Relaxed structures: InSbSeTe2

Sheets with different numbers of (0001) layers were taken from layered InSbSeTe2, stacked as in the bulk. Indices refer to the conventional cell of the ordered crystal (R3m). Each sheet stands free in vacuum, and its atoms and in-plane lattice relaxed.

InSbSeTe2 (R3m), relaxed in PBE+D3(BJ) (GPAW):
{"group": "R3m", "cell": {"a": 4.175, "c": 28.527}, "sites": [["In", "3a", 0, 0, 0.5955], ["Sb", "3a", 0, 0, 0.4001], ["Se", "3a", 0, 0, 0.2161], ["Te", "3a", 0, 0, 0.7934], ["Te", "3a", 0, 0, 0.9949]]}

A sheet of InSbSeTe2 (R3m), 1 layer, relaxed in PBE+D3(BJ) (GPAW):
5
Lattice="4.1376 0 0 -2.0688 3.5833 0 0 0 19.9787" pbc="T T F"
Se 0 2.389 6.477
In 2.069 1.194 7.759
Te 0 0 9.753
Sb 0 2.389 11.762
Te 2.069 1.194 13.516

A sheet of InSbSeTe2 (R3m), 2 layers, relaxed in PBE+D3(BJ) (GPAW):
10
Lattice="4.1516 0 0 -2.0758 3.5954 0 0 0 29.5134" pbc="T T F"
Se 0 2.397 6.424
In 2.076 1.198 7.7
Te 0 0 9.684
Sb 0 2.397 11.69
Te 2.076 1.198 13.434
Se 0 0 16.087
In 0 2.397 17.379
Te 2.076 1.198 19.35
Sb 0 0 21.358
Te 0 2.397 23.102
